Relaxed structures: SrPt2Zn4

Films of SrPt2Zn4 were cut with (001) or (100) faces. Each has the bulk's composition, and bare surfaces. Indices refer to the conventional cell of the ordered crystal (P42/mnm). The in-plane lattice was held at the bulk's, and all atoms relaxed.

SrPt2Zn4 (P42/mnm), relaxed in PBEsol:
{"group": "P4_2/mnm", "cell": {"a": 7.658, "c": 4.134}, "sites": [["Pt", "4f", 0.2219, 0.7781, 0.5], ["Sr", "2a", 0, 0, 0], ["Zn", "8i", 0.0917, 0.3526, 0.5]]}

The (001) surface of SrPt2Zn4 (P42/mnm), 10.3 Å film, relaxed in r2SCAN:
35
Lattice="7.7226 0 0 0 7.7226 0 0 0 21.267" pbc="T T F"
Sr 0 0 6.353
Zn 4.465 1.16 6.554
Pt 2.127 2.127 6.602
Zn 6.563 3.258 6.554
Zn 1.16 4.465 6.554
Pt 5.595 5.595 6.602
Zn 3.258 6.563 6.554
Sr 3.861 3.861 8.441
Pt 6.033 1.69 8.507
Pt 1.69 6.033 8.507
Zn 2.661 0.685 8.609
Zn 0.685 2.661 8.609
Zn 7.038 5.061 8.609
Zn 5.061 7.038 8.609
Sr 0 0 10.633
Zn 4.591 1.193 10.633
Pt 2.182 2.182 10.633
Zn 6.529 3.132 10.633
Zn 1.193 4.591 10.633
Pt 5.541 5.541 10.633
Zn 3.132 6.529 10.633
Zn 2.661 0.685 12.658
Zn 0.685 2.661 12.658
Zn 7.038 5.061 12.658
Zn 5.061 7.038 12.658
Pt 6.033 1.69 12.76
Sr 3.861 3.861 12.826
Pt 1.69 6.033 12.76
Zn 4.465 1.16 14.713
Pt 2.127 2.127 14.665
Zn 6.563 3.258 14.713
Zn 1.16 4.465 14.713
Pt 5.595 5.595 14.665
Zn 3.258 6.563 14.713
Sr 0 0 14.914

The (001) surface of SrPt2Zn4 (P42/mnm), 10.3 Å film, relaxed in PBEsol:
35
Lattice="7.6584 0 0 0 7.6584 0 0 0 21.267" pbc="T T F"
Sr 0 0 6.404
Zn 4.44 1.146 6.554
Pt 2.106 2.106 6.599
Zn 6.513 3.218 6.554
Zn 1.146 4.44 6.554
Pt 5.552 5.552 6.599
Zn 3.218 6.513 6.554
Sr 3.829 3.829 8.442
Pt 5.982 1.676 8.517
Pt 1.676 5.982 8.517
Zn 2.651 0.688 8.613
Zn 0.688 2.651 8.613
Zn 6.971 5.008 8.613
Zn 5.008 6.971 8.613
Sr 0 0 10.633
Zn 4.558 1.174 10.633
Pt 2.169 2.169 10.633
Zn 6.484 3.1 10.633
Zn 1.174 4.558 10.633
Pt 5.489 5.489 10.633
Zn 3.1 6.484 10.633
Zn 2.651 0.688 12.654
Pt 5.982 1.676 12.75
Zn 0.688 2.651 12.654
Zn 6.971 5.008 12.654
Pt 1.676 5.982 12.75
Zn 5.008 6.971 12.654
Sr 3.829 3.829 12.825
Zn 4.44 1.146 14.713
Pt 2.106 2.106 14.668
Zn 6.513 3.218 14.713
Zn 1.146 4.44 14.713
Pt 5.552 5.552 14.668
Zn 3.218 6.513 14.713
Sr 0 0 14.863

The (100) surface of SrPt2Zn4 (P42/mnm), 11.5 Å film, relaxed in r2SCAN:
21
Lattice="7.7226 0 0 0 4.1452 0 0 0 24.0569" pbc="T T F"
Zn 4.091 0 6.332
Pt 5.364 2.073 6.657
Zn 2.93 2.073 7.426
Sr 7.596 0 7.863
Zn 5.09 2.073 9.089
Zn 3.271 0 9.438
Pt 1.731 2.073 9.629
Pt 5.702 0 10.438
Zn 7.156 2.073 10.802
Zn 1.063 0 11.147
Sr 3.861 2.073 12.028
Zn 6.66 0 12.91
Zn 0.567 2.073 13.255
Pt 2.021 0 13.619
Pt 5.992 2.073 14.428
Zn 4.452 0 14.618
Zn 2.633 2.073 14.968
Sr 0.127 0 16.194
Zn 4.792 2.073 16.631
Pt 2.359 2.073 17.4
Zn 3.632 0 17.725

The (100) surface of SrPt2Zn4 (P42/mnm), 11.5 Å film, relaxed in PBEsol:
21
Lattice="7.6584 0 0 0 4.1336 0 0 0 24.0569" pbc="T T F"
Zn 4.065 0 6.414
Pt 5.345 2.067 6.693
Zn 2.903 2.067 7.454
Sr 7.519 0 7.921
Zn 5.027 2.067 9.115
Zn 3.242 0 9.437
Pt 1.708 2.067 9.651
Pt 5.647 0 10.456
Zn 7.082 2.067 10.826
Zn 1.055 0 11.15
Sr 3.829 2.067 12.028
Zn 6.604 0 12.907
Zn 0.576 2.067 13.231
Pt 2.011 0 13.601
Pt 5.951 2.067 14.406
Zn 4.416 0 14.62
Zn 2.631 2.067 14.942
Sr 0.139 0 16.136
Zn 4.755 2.067 16.603
Pt 2.313 2.067 17.364
Zn 3.593 0 17.643
